Crystal record: Ti2PdB2 (Cmmm)

This crystal was derived from Ti2CuB2 (Cmmm) by replacing Cu by Ag, then replacing Ag by Pd.

How was it computed?
The geometry is from r2SCAN (our DFT code, 500 eV cutoff) under symmetry constraints. Single-point runs followed with RPA@r2SCAN (VASP). Values from the hybrid HSE06 (our DFT code) and PBEsol (our DFT code) follow a separate relaxation.

Computing times, on virtual CPUs of a shared Intel Xeon server
Method | k-points | One run
r2SCAN (our DFT code) | 13×13×11 | 3.9 min on 2 CPUs
PBEsol (our DFT code) | 13×13×11 | 1.7 min on 1 CPU
TM (VASP) | 13×13×11 | not given
r2SCAN (our DFT code, second run) | 13×13×11 | 2 min on 1 CPU
HSE06 (our DFT code) | 11×11×9 | 91 s on 6 CPUs
RPA@r2SCAN (VASP) | n/a | not given
One run is the wall time to compute the 5-atom cell from scratch, at fixed geometry with those k-points, plus any analysis of its bands, orbitals and charges, which differs between methods. The RPA's time for a cell covers about twenty starts of its program, on the primitive cell and several k-meshes, which count as one run.

The RPA's numerical error is about 5 meV per atom in a crystal with a clear gap and 15 in one without, or at times three times that, so it doesn't resolve smaller differences. HSE06 tends to make a metal's bands too wide and its moments too large, so a GGA is often nearer to measurement. The density of states is a broadened average over interpolated bands, and can be 20% or more from the value at the Fermi level itself.

Where are the atoms?
The crystal is orthorhombic (Cmmm). Its primitive cell in POSCAR format:
Ti2PdB2
1.0
1.5131 -5.6323 0
1.5131 5.6323 0
0 0 3.3185
B Ti Pd
2 2 1
Direct
0.7093 0.2907 0.5
0.2907 0.7093 0.5
0.8555 0.1445 0
0.1445 0.8555 0
0.5 0.5 0.5

What does the calculation predict?
Property | Method and value
Formation energy (eV/atom) | r2SCAN gives −0.872, HSE06 gives −0.924, PBEsol gives −0.881, RPA@r2SCAN gives −0.833
Volume per atom (Å³) | r2SCAN gives 11.31, HSE06 gives 11.21, PBEsol gives 11.10
Bulk modulus (GPa) | PBEsol gives 216
Density of states at E_F (states/eV per atom) | r2SCAN gives 0.52, HSE06 gives 0.41, PBEsol gives 0.54
Shear modulus (GPa) | PBEsol gives 141
Debye temperature from elasticity (K) | PBEsol gives 678
Highest phonon at Γ (cm⁻¹) | r2SCAN gives 839, HSE06 gives 838, PBEsol gives 843

It has no band gap in r2SCAN, and the states at the Fermi level are mainly Ti d. It has none in HSE06 either. The machine-learned potential SevenNet-0 disagrees on the shear modulus, giving 72 GPa.

What is known of its stability?
At 0 K, r2SCAN finds no imaginary vibration at the zone centre.